Computed properties of W2SiGe (Pmm2)

This crystal was derived from Mo2SiGe (Pmm2; itself made from TiSi by substitution) by replacing Mo by W.

We optimised the atoms and lattice with plane-wave PBE in Quantum ESPRESSO, keeping the symmetry. For comparison we relaxed it with the machine-learned potential MACE-MPA-0 and r2SCAN (VASP).

Computing times, on virtual CPUs of a shared server
Method | k-points | One run
PBE (Quantum ESPRESSO) | 12×11×7 | 2 min on 2 CPUs
r2SCAN (VASP) | 12×11×7 | not given
MACE-MPA-0 | n/a | under 1 s on 1 CPU
One run is the wall time to compute the 4-atom cell from scratch, at fixed geometry with those k-points, plus any analysis of its bands, orbitals and charges, which differs between methods.

The density of states is a broadened average over interpolated bands, and can be 20% or more from the value at the Fermi level itself. The Fermi velocity is from interpolated bands, which at times puts it 10 to 20% too low.

Property | PBE | MACE-MPA-0 | r2SCAN
Formation energy (eV/atom) | 0.076 | 0.122 | 0.116
Volume per atom (Å³) | 15.58 | 15.48 | 15.29
Bulk modulus (GPa) | n/a | 215 | n/a
Density of states at E_F (states/eV per atom) | 0.32 | n/a | 0.30
Mean Fermi velocity (10⁵ m/s) | 4.4 | n/a | 4.8

It has no band gap in PBE, and the states at the Fermi level are mainly W d.

At 0 K, MACE-MPA-0 finds a vibration that is very soft or unstable. In PBE it is unstable against its elements.

The crystal is orthorhombic (Pmm2). Its primitive cell in extended XYZ format, in Å:
4
Lattice="3.1767 0 0 0 3.5538 0 0 0 5.5191" pbc="T T T"
Si 0 1.777 3.497
Ge 1.588 1.777 0.744
W 0 0 5.292
W 1.588 0 2.624